Relaxed structures: BeGePAs

One point defect at a time was put into BeGePAs: Be vacancy; Be-on-Ge antisite. The perfect cell has 28 atoms. Its lattice was held, and the atoms relaxed.

A neutral Be vacancy in BeGePAs (R3m), 28-atom cell, relaxed in PBEsol (GPAW):
{"group": "R3", "cell": {"a": 9.928, "c": 18.167}, "sites": [["As", "3a", 0, 0, 0.5795], ["As", "9b", 0.0424, 0.8244, 0.2441], ["As", "9b", 0.1451, 0.4256, 0.5789], ["Be", "9b", 0.0535, 0.8106, 0.8847], ["Be", "9b", 0.1423, 0.4232, 0.2181], ["Ge", "3a", 0, 0, 0.7113], ["Ge", "9b", 0.0481, 0.8098, 0.3754], ["Ge", "9b", 0.1482, 0.4357, 0.711], ["P", "3a", 0, 0, 0.1095], ["P", "9b", 0.0496, 0.8098, 0.7658], ["P", "9b", 0.1428, 0.4273, 0.0987]]}

A neutral Be-on-Ge antisite in BeGePAs (R3m), 28-atom cell, relaxed in PBEsol (GPAW):
{"group": "R3", "cell": {"a": 9.928, "c": 18.167}, "sites": [["As", "3a", 0, 0, 0.8767], ["As", "9b", 0.0487, 0.8093, 0.5324], ["As", "9b", 0.1438, 0.4286, 0.8651], ["Be", "3a", 0, 0, 0.5029], ["Be", "3a", 0, 0, 0.9993], ["Be", "9b", 0.0485, 0.8086, 0.1671], ["Be", "9b", 0.1471, 0.4345, 0.5036], ["Ge", "9b", 0.0491, 0.8056, 0.6643], ["Ge", "9b", 0.1435, 0.4235, 0.9972], ["P", "3a", 0, 0, 0.3836], ["P", "9b", 0.0447, 0.8208, 0.0484], ["P", "9b", 0.143, 0.4285, 0.3845]]}
